Relaxed structures: NbSe2

Sheets with different numbers of (0001) layers were taken from layered NbSe2, stacked as in the bulk. Each sheet stands free in vacuum, and its atoms and in-plane lattice relaxed.

A sheet of NbSe2 (P63/mmc), 1 layer, relaxed in PBE+D3(BJ) (GPAW):
3
Lattice="3.4297 0 0 -1.7149 2.9702 0 0 0 16.3515" pbc="T T F"
Se 1.715 0.99 6.493
Nb 0 0 8.176
Se 1.715 0.99 9.859

A sheet of NbSe2 (P63/mmc), 2 layers, relaxed in PBE+D3(BJ) (GPAW):
6
Lattice="3.4216 0 0 -1.7108 2.9632 0 0 0 22.4187" pbc="T T F"
Se 1.711 0.988 6.461
Nb 0 0 8.159
Se 1.711 0.988 9.828
Se 0 1.975 12.591
Nb 0 0 14.26
Se 0 1.975 15.957

A sheet of NbSe2 (P63/mmc), 3 layers, relaxed in PBE+D3(BJ) (GPAW):
9
Lattice="3.4193 0 0 -1.7097 2.9612 0 0 0 28.4858" pbc="T T F"
Se 1.71 0.987 6.435
Nb 0 0 8.137
Se 1.71 0.987 9.805
Se 0 1.974 12.565
Nb 0 0 14.243
Se 0 1.974 15.921
Se 1.71 0.987 18.681
Nb 0 0 20.349
Se 1.71 0.987 22.051

A sheet of NbSe2 (P63/mmc), 5 layers, relaxed in PBE+D3(BJ) (GPAW):
15
Lattice="3.4176 0 0 -1.7088 2.9597 0 0 0 40.6202" pbc="T T F"
Se 1.709 0.987 6.382
Nb 0 0 8.086
Se 1.709 0.987 9.754
Se 0 1.973 12.513
Nb 0 0 14.195
Se 0 1.973 15.872
Se 1.709 0.987 18.631
Nb 0 0 20.31
Se 1.709 0.987 21.989
Se 0 1.973 24.748
Nb 0 0 26.425
Se 0 1.973 28.107
Se 1.709 0.987 30.866
Nb 0 0 32.534
Se 1.709 0.987 34.239
